Relaxed structures: MoCoNi2

One point defect at a time was put into MoCoNi2: Co vacancy; Co-on-Ni antisite; H interstitial. The perfect cell has 36 atoms. Its lattice was held, and the atoms relaxed.

A neutral Co vacancy in MoCoNi2 (I4/mmm), 36-atom cell, relaxed in r2SCAN:
{"group": "I4/mmm", "cell": {"a": 10.487, "c": 7.491}, "sites": [["Co", "8h", 0.1695, 0.1695, 0], ["Co", "8j", 0, 0.3314, 0.5], ["Mo", "2a", 0, 0, 0], ["Mo", "8h", 0.1648, 0.1648, 0.5], ["Mo", "8i", 0, 0.3328, 0], ["Ni", "4d", 0, 0.5, 0.25], ["Ni", "16k", 0.1666, 0.3334, 0.25], ["Ni", "16n", 0, 0.1652, 0.2507]]}

A neutral Co vacancy in MoCoNi2 (I4/mmm), 36-atom cell, relaxed in PBEsol:
{"group": "I4/mmm", "cell": {"a": 10.47, "c": 7.444}, "sites": [["Co", "8h", 0.1696, 0.1696, 0], ["Co", "8j", 0, 0.3315, 0.5], ["Mo", "2a", 0, 0, 0], ["Mo", "8h", 0.1646, 0.1646, 0.5], ["Mo", "8i", 0, 0.3328, 0], ["Ni", "4d", 0, 0.5, 0.25], ["Ni", "16k", 0.1667, 0.3333, 0.25], ["Ni", "16n", 0, 0.1652, 0.2503]]}

A neutral Co-on-Ni antisite in MoCoNi2 (I4/mmm), 36-atom cell, relaxed in r2SCAN:
{"group": "I-4m2", "cell": {"a": 10.487, "c": 7.491}, "sites": [["Co", "2a", 0, 0, 0], ["Co", "2c", 0, 0.5, 0.25], ["Co", "8h", 0.1667, 0.3333, 0.75], ["Co", "8i", 0, 0.1673, 0.2473], ["Mo", "2d", 0, 0.5, 0.75], ["Mo", "8h", 0.1666, 0.3334, 0.25], ["Mo", "8i", 0, 0.1656, 0.7519], ["Ni", "2b", 0, 0, 0.5], ["Ni", "8g", 0.1663, 0.1663, 0.5], ["Ni", "8g", 0.1669, 0.1669, 0], ["Ni", "8i", 0, 0.333, 0.5001], ["Ni", "8i", 0, 0.334, 0.9996]]}

A neutral Co-on-Ni antisite in MoCoNi2 (I4/mmm), 36-atom cell, relaxed in PBEsol:
{"group": "I-4m2", "cell": {"a": 10.47, "c": 7.444}, "sites": [["Co", "2a", 0, 0, 0], ["Co", "2c", 0, 0.5, 0.25], ["Co", "8h", 0.1667, 0.3333, 0.75], ["Co", "8i", 0, 0.1673, 0.2475], ["Mo", "2d", 0, 0.5, 0.75], ["Mo", "8h", 0.1666, 0.3334, 0.25], ["Mo", "8i", 0, 0.1655, 0.752], ["Ni", "2b", 0, 0, 0.5], ["Ni", "8g", 0.1663, 0.1663, 0.5], ["Ni", "8g", 0.167, 0.167, 0], ["Ni", "8i", 0, 0.333, 0.5], ["Ni", "8i", 0, 0.3339, 0.9997]]}

A neutral H interstitial in MoCoNi2 (I4/mmm), 36-atom cell, relaxed in r2SCAN:
{"group": "I4mm", "cell": {"a": 10.487, "c": 7.491}, "sites": [["Co", "2a", 0, 0, 0.8368], ["Co", "8c", 0.1661, 0.1661, 0.3319], ["Co", "8d", 0, 0.333, 0.8326], ["H", "2a", 0, 0, 0.6103], ["Mo", "2a", 0, 0, 0.3262], ["Mo", "8c", 0.1686, 0.1686, 0.8343], ["Mo", "8d", 0, 0.3339, 0.3323], ["Ni", "4b", 0, 0.5, 0.0823], ["Ni", "8d", 0, 0.1671, 0.0814], ["Ni", "8d", 0, 0.1694, 0.5831], ["Ni", "16e", 0.1666, 0.3333, 0.0829]]}

A neutral H interstitial in MoCoNi2 (I4/mmm), 36-atom cell, relaxed in PBEsol:
{"group": "I4mm", "cell": {"a": 10.47, "c": 7.444}, "sites": [["Co", "2a", 0, 0, 0.8377], ["Co", "8c", 0.1661, 0.1661, 0.3319], ["Co", "8d", 0, 0.3331, 0.8326], ["H", "2a", 0, 0, 0.6098], ["Mo", "2a", 0, 0, 0.3261], ["Mo", "8c", 0.1686, 0.1686, 0.8342], ["Mo", "8d", 0, 0.334, 0.3323], ["Ni", "4b", 0, 0.5, 0.0823], ["Ni", "8d", 0, 0.1671, 0.0814], ["Ni", "8d", 0, 0.1694, 0.5831], ["Ni", "16e", 0.1666, 0.3333, 0.0829]]}
